Relaxed structures: RbKLi2Se2

In RbKLi2Se2, one Se atom in 8 (site 2 of 2) was replaced by Cl, As or Bi. All runs used one cell of 24 atoms, in which the atoms and the lattice relaxed.

Cl substituting for Se (site 2 of 2) in RbKLi2Se2 (P4mm), 1 in 8, relaxed in r2SCAN (doubtful):
{"group": "I4mm", "cell": {"a": 9.04, "c": 15.791}, "sites": [["Cl", "2a", 0, 0, 0.64], ["K", "2a", 0, 0, 0.4142], ["K", "2a", 0, 0, 0.9331], ["K", "4b", 0, 0.5, 0.4138], ["Li", "8d", 0, 0.2511, 0.0792], ["Li", "8d", 0, 0.2604, 0.5696], ["Rb", "8c", 0.2476, 0.2476, 0.7489], ["Se", "2a", 0, 0, 0.1659], ["Se", "4b", 0, 0.5, 0.1646], ["Se", "8c", 0.2478, 0.2478, 0.487]]}

Cl substituting for Se (site 2 of 2) in RbKLi2Se2 (P4mm), 1 in 8, relaxed in PBEsol:
{"group": "I4mm", "cell": {"a": 8.965, "c": 15.565}, "sites": [["Cl", "2a", 0, 0, 0.642], ["K", "2a", 0, 0, 0.4139], ["K", "2a", 0, 0, 0.9307], ["K", "4b", 0, 0.5, 0.4134], ["Li", "8d", 0, 0.2509, 0.0788], ["Li", "8d", 0, 0.2599, 0.5704], ["Rb", "8c", 0.2491, 0.2491, 0.7487], ["Se", "2a", 0, 0, 0.1663], ["Se", "4b", 0, 0.5, 0.166], ["Se", "8c", 0.2482, 0.2482, 0.4863]]}

As substituting for Se (site 2 of 2) in RbKLi2Se2 (P4mm), 1 in 8, spin-polarized, relaxed in r2SCAN:
{"group": "I4mm", "cell": {"a": 9.182, "c": 14.757}, "sites": [["As", "2a", 0, 0, 0.6634], ["K", "2a", 0, 0, 0.4123], ["K", "2a", 0, 0, 0.9138], ["K", "4b", 0, 0.5, 0.41], ["Li", "8d", 0, 0.2506, 0.0756], ["Li", "8d", 0, 0.257, 0.5785], ["Rb", "8c", 0.2474, 0.2474, 0.2477], ["Se", "2a", 0, 0, 0.1656], ["Se", "4b", 0, 0.5, 0.1681], ["Se", "8c", 0.25, 0.25, 0.9826]]}

As substituting for Se (site 2 of 2) in RbKLi2Se2 (P4mm), 1 in 8, spin-polarized, relaxed in PBEsol:
{"group": "I4mm", "cell": {"a": 9.022, "c": 14.793}, "sites": [["As", "2a", 0, 0, 0.6707], ["K", "2a", 0, 0, 0.4135], ["K", "2a", 0, 0, 0.9115], ["K", "4b", 0, 0.5, 0.4101], ["Li", "8d", 0, 0.2498, 0.0761], ["Li", "8d", 0, 0.2528, 0.5749], ["Rb", "8c", 0.248, 0.248, 0.249], ["Se", "2a", 0, 0, 0.1671], ["Se", "4b", 0, 0.5, 0.168], ["Se", "8c", 0.2499, 0.2499, 0.4824]]}

Bi substituting for Se (site 2 of 2) in RbKLi2Se2 (P4mm), 1 in 8, spin-polarized, relaxed in r2SCAN:
{"group": "I4mm", "cell": {"a": 9.19, "c": 15.215}, "sites": [["Bi", "2a", 0, 0, 0.6823], ["K", "2a", 0, 0, 0.4229], ["K", "2a", 0, 0, 0.9197], ["K", "4b", 0, 0.5, 0.4072], ["Li", "8d", 0, 0.2512, 0.0741], ["Li", "8d", 0, 0.2628, 0.5718], ["Rb", "8c", 0.2388, 0.2388, 0.2513], ["Se", "2a", 0, 0, 0.1598], ["Se", "4b", 0, 0.5, 0.1661], ["Se", "8c", 0.2491, 0.2491, 0.4823]]}

Bi substituting for Se (site 2 of 2) in RbKLi2Se2 (P4mm), 1 in 8, spin-polarized, relaxed in PBEsol:
{"group": "I4mm", "cell": {"a": 9.095, "c": 15.067}, "sites": [["Bi", "2a", 0, 0, 0.6814], ["K", "2a", 0, 0, 0.4226], ["K", "2a", 0, 0, 0.9187], ["K", "4b", 0, 0.5, 0.4072], ["Li", "8d", 0, 0.2511, 0.0742], ["Li", "8d", 0, 0.263, 0.5721], ["Rb", "8c", 0.239, 0.239, 0.2508], ["Se", "2a", 0, 0, 0.1605], ["Se", "4b", 0, 0.5, 0.1672], ["Se", "8c", 0.2492, 0.2492, 0.482]]}
